Relaxed structures: TaNi2P2

In TaNi2P2, every Ta atom was replaced by Ti, Mo or Hf. Each began in the structure of TaNi2P2, and the atoms and the lattice relaxed within its symmetry.

TaNi2P2 (P-3m1), relaxed in WC (Quantum ESPRESSO):
{"group": "P-3m1", "cell": {"a": 3.663, "c": 5.727}, "sites": [["Ni", "2d", "1/3", "2/3", 0.3445], ["P", "2d", "1/3", "2/3", 0.7386], ["Ta", "1a", 0, 0, 0]]}

TaNi2P2 (P-3m1), relaxed in r2SCAN+rVV10 (our DFT code):
{"group": "P-3m1", "cell": {"a": 3.658, "c": 5.736}, "sites": [["Ni", "2d", "1/3", "2/3", 0.3455], ["P", "2d", "1/3", "2/3", 0.7385], ["Ta", "1a", 0, 0, 0]]}

TaNi2P2 (P-3m1), relaxed in mBEEF (VASP):
{"group": "P-3m1", "cell": {"a": 3.666, "c": 5.666}, "sites": [["Ni", "2d", "1/3", "2/3", 0.3417], ["P", "2d", "1/3", "2/3", 0.7389], ["Ta", "1a", 0, 0, 0]]}

TaNi2P2 (P-3m1), relaxed in HSE06 (our DFT code):
{"group": "P-3m1", "cell": {"a": 3.678, "c": 5.684}, "sites": [["Ni", "2d", "1/3", "2/3", 0.3381], ["P", "2d", "1/3", "2/3", 0.7369], ["Ta", "1a", 0, 0, 0]]}

TiNi2P2 (P-3m1), relaxed in PBEsol (our DFT code):
{"group": "P-3m1", "cell": {"a": 3.617, "c": 5.735}, "sites": [["Ni", "2d", "1/3", "2/3", 0.3581], ["P", "2d", "1/3", "2/3", 0.7484], ["Ti", "1a", 0, 0, 0]]}

TiNi2P2 (P-3m1), relaxed in WC (Quantum ESPRESSO):
{"group": "P-3m1", "cell": {"a": 3.625, "c": 5.747}, "sites": [["Ni", "2d", "1/3", "2/3", 0.3581], ["P", "2d", "1/3", "2/3", 0.7486], ["Ti", "1a", 0, 0, 0]]}

TiNi2P2 (P-3m1), relaxed in mBEEF (VASP):
{"group": "P-3m1", "cell": {"a": 3.635, "c": 5.739}, "sites": [["Ni", "2d", "1/3", "2/3", 0.3587], ["P", "2d", "1/3", "2/3", 0.7479], ["Ti", "1a", 0, 0, 0]]}

TiNi2P2 (P-3m1), relaxed in HSE06 (our DFT code):
{"group": "P-3m1", "cell": {"a": 3.686, "c": 5.578}, "sites": [["Ni", "2d", "1/3", "2/3", 0.3379], ["P", "2d", "1/3", "2/3", 0.7425], ["Ti", "1a", 0, 0, 0]]}

MoNi2P2 (P-3m1), unstable to distortion according to a learned potential, relaxed in PBEsol (our DFT code):
{"group": "P-3m1", "cell": {"a": 3.628, "c": 5.614}, "sites": [["Mo", "1a", 0, 0, 0], ["Ni", "2d", "1/3", "2/3", 0.3423], ["P", "2d", "1/3", "2/3", 0.7414]]}

MoNi2P2 (P-3m1), unstable to distortion according to a learned potential, relaxed in WC (Quantum ESPRESSO):
{"group": "P-3m1", "cell": {"a": 3.636, "c": 5.625}, "sites": [["Mo", "1a", 0, 0, 0], ["Ni", "2d", "1/3", "2/3", 0.3422], ["P", "2d", "1/3", "2/3", 0.7414]]}

MoNi2P2 (P-3m1), unstable to distortion according to a learned potential, relaxed in mBEEF (VASP):
{"group": "P-3m1", "cell": {"a": 3.627, "c": 5.615}, "sites": [["Mo", "1a", 0, 0, 0], ["Ni", "2d", "1/3", "2/3", 0.342], ["P", "2d", "1/3", "2/3", 0.7399]]}

MoNi2P2 (P-3m1), unstable to distortion according to a learned potential, relaxed in HSE06 (our DFT code):
{"group": "P-3m1", "cell": {"a": 3.613, "c": 5.652}, "sites": [["Mo", "1a", 0, 0, 0], ["Ni", "2d", "1/3", "2/3", 0.3403], ["P", "2d", "1/3", "2/3", 0.7393]]}

HfNi2P2 (P-3m1), relaxed in WC (Quantum ESPRESSO):
{"group": "P-3m1", "cell": {"a": 3.686, "c": 5.929}, "sites": [["Hf", "1a", 0, 0, 0], ["Ni", "2d", "1/3", "2/3", 0.358], ["P", "2d", "1/3", "2/3", 0.736]]}

HfNi2P2 (P-3m1), relaxed in r2SCAN+rVV10 (our DFT code):
{"group": "P-3m1", "cell": {"a": 3.683, "c": 5.948}, "sites": [["Hf", "1a", 0, 0, 0], ["Ni", "2d", "1/3", "2/3", 0.3596], ["P", "2d", "1/3", "2/3", 0.736]]}

HfNi2P2 (P-3m1), relaxed in mBEEF (VASP):
{"group": "P-3m1", "cell": {"a": 3.684, "c": 5.909}, "sites": [["Hf", "1a", 0, 0, 0], ["Ni", "2d", "1/3", "2/3", 0.3599], ["P", "2d", "1/3", "2/3", 0.7382]]}

HfNi2P2 (P-3m1), relaxed in HSE06 (our DFT code):
{"group": "P-3m1", "cell": {"a": 3.757, "c": 5.78}, "sites": [["Hf", "1a", 0, 0, 0], ["Ni", "2d", "1/3", "2/3", 0.337], ["P", "2d", "1/3", "2/3", 0.7273]]}

HfNi2P2 (P-3m1), held on the lattice of TaNi2P2, relaxed in r2SCAN (our DFT code):
{"group": "P-3m1", "cell": {"a": 3.668, "c": 5.749}, "sites": [["Hf", "1a", 0, 0, 0], ["Ni", "2d", "1/3", "2/3", 0.3525], ["P", "2d", "1/3", "2/3", 0.735]]}

HfNi2P2 (P-3m1), held on the lattice of TaNi2P2, relaxed in PBEsol (our DFT code):
{"group": "P-3m1", "cell": {"a": 3.655, "c": 5.718}, "sites": [["Hf", "1a", 0, 0, 0], ["Ni", "2d", "1/3", "2/3", 0.3532], ["P", "2d", "1/3", "2/3", 0.7362]]}

HfNi2P2 (P-3m1), held on the lattice of TaNi2P2, relaxed in WC (Quantum ESPRESSO):
{"group": "P-3m1", "cell": {"a": 3.663, "c": 5.727}, "sites": [["Hf", "1a", 0, 0, 0], ["Ni", "2d", "1/3", "2/3", 0.3522], ["P", "2d", "1/3", "2/3", 0.7358]]}

HfNi2P2 (P-3m1), held on the lattice of TaNi2P2, relaxed in mBEEF (VASP):
{"group": "P-3m1", "cell": {"a": 3.666, "c": 5.665}, "sites": [["Hf", "1a", 0, 0, 0], ["Ni", "2d", "1/3", "2/3", 0.35], ["P", "2d", "1/3", "2/3", 0.7361]]}

HfNi2P2 (P-3m1), held on the lattice of TaNi2P2, relaxed in HSE06 (our DFT code):
{"group": "P-3m1", "cell": {"a": 3.677, "c": 5.684}, "sites": [["Hf", "1a", 0, 0, 0], ["Ni", "2d", "1/3", "2/3", 0.3395], ["P", "2d", "1/3", "2/3", 0.7284]]}
